Relaxed structures: La2Au3Zn4Ga

One point defect at a time was put into La2Au3Zn4Ga: Au-on-La antisite; Au vacancy (4-fold site). The perfect cell has 30 atoms. Its lattice was held, and the atoms relaxed.

A neutral Au-on-La antisite in La2Au3Zn4Ga (P-4m2), 30-atom cell, relaxed in r2SCAN:
30
Lattice="4.34 4.34 0 -4.34 8.6799 0 0 0 10.8506" pbc="T T T"
Zn 2.17 4.34 1.211
Zn -2.154 8.696 1.464
Zn 2.154 8.664 1.464
La 0.028 6.489 2.713
La -0.028 10.871 2.713
Au 0 2.17 3.623
Au 2.17 4.34 3.774
Au -2.105 4.276 3.989
Au -2.235 8.743 3.989
Zn -2.17 6.51 5.338
Zn 0 8.68 5.342
Zn 2.041 2.269 5.428
Zn 0.102 4.213 5.42
Zn 4.238 4.467 5.42
Zn 2.299 6.411 5.428
Au 0.049 6.457 6.709
Au -0.049 10.903 6.709
Au 0 2.17 7.131
La -2.145 4.303 8.053
La -2.195 8.717 8.053
La 2.17 4.34 8.303
Zn -0.087 6.636 9.249
Zn 0.087 10.724 9.249
Zn 0 2.17 9.729
Au -0.108 4.535 10.773
Ga -2.17 6.51 10.827
Ga 1.979 6.621 10.798
Au -4.232 8.485 10.773
Au 0 8.68 10.837
Ga -1.979 10.738 10.798

A neutral Au-on-La antisite in La2Au3Zn4Ga (P-4m2), 30-atom cell, relaxed in PBEsol:
30
Lattice="4.2812 4.2812 0 -4.2812 8.5624 0 0 0 10.8528" pbc="T T T"
Ga -2.141 6.422 0
Au 0 8.562 0.019
Zn 2.141 4.281 1.199
Zn 2.141 8.538 1.498
Zn -2.141 8.586 1.498
La 0.028 6.399 2.736
La -0.028 10.726 2.736
Au 0 2.141 3.588
Au 2.141 4.281 3.738
Au -2.06 4.205 3.997
Au -2.221 8.639 3.997
Zn -2.141 6.422 5.336
Zn 0 8.562 5.337
Zn 2.019 2.258 5.43
Zn 0.122 4.163 5.426
Zn 4.16 4.4 5.426
Zn 2.262 6.304 5.43
Au 0.045 6.377 6.733
Au -0.045 10.748 6.733
Au 0 2.141 7.128
La -2.108 4.245 8.027
La -2.174 8.599 8.027
La 2.141 4.281 8.31
Zn -0.097 6.562 9.244
Zn 0.097 10.563 9.244
Zn 0 2.141 9.698
Au -0.116 4.478 10.767
Ga 1.958 6.546 10.786
Au -4.166 8.366 10.767
Ga -1.958 10.579 10.786

A neutral Au vacancy (4-fold site) in La2Au3Zn4Ga (P-4m2), 30-atom cell, relaxed in r2SCAN:
{"group": "C222", "cell": {"a": 6.138, "b": 18.413, "c": 10.851}, "sites": [["Au", "4g", 0, 0.3233, 0], ["Au", "4k", 0.25, 0.25, 0.3874], ["Au", "8l", 0.2448, 0.0775, 0.651], ["Ga", "2b", 0, 0.5, 0], ["Ga", "4g", 0, 0.1766, 0], ["La", "4k", 0.25, 0.25, 0.7335], ["La", "8l", 0.2414, 0.4172, 0.2338], ["Zn", "2c", 0, 0.5, 0.5], ["Zn", "2d", 0, 0, 0.5], ["Zn", "4h", 0, 0.1545, 0.5], ["Zn", "4h", 0, 0.347, 0.5], ["Zn", "4k", 0.25, 0.25, 0.1495], ["Zn", "8l", 0.2386, 0.0837, 0.8913]]}

A neutral Au vacancy (4-fold site) in La2Au3Zn4Ga (P-4m2), 30-atom cell, relaxed in PBEsol:
{"group": "C222", "cell": {"a": 6.055, "b": 18.164, "c": 10.853}, "sites": [["Au", "4g", 0, 0.3252, 0], ["Au", "4k", 0.25, 0.25, 0.3872], ["Au", "8l", 0.2435, 0.0771, 0.6539], ["Ga", "2b", 0, 0.5, 0], ["Ga", "4g", 0, 0.1782, 0], ["La", "4k", 0.25, 0.25, 0.7313], ["La", "8l", 0.2377, 0.4167, 0.2343], ["Zn", "2c", 0, 0.5, 0.5], ["Zn", "2d", 0, 0, 0.5], ["Zn", "4h", 0, 0.1536, 0.5], ["Zn", "4h", 0, 0.3479, 0.5], ["Zn", "4k", 0.25, 0.25, 0.1509], ["Zn", "8l", 0.2292, 0.0814, 0.8929]]}
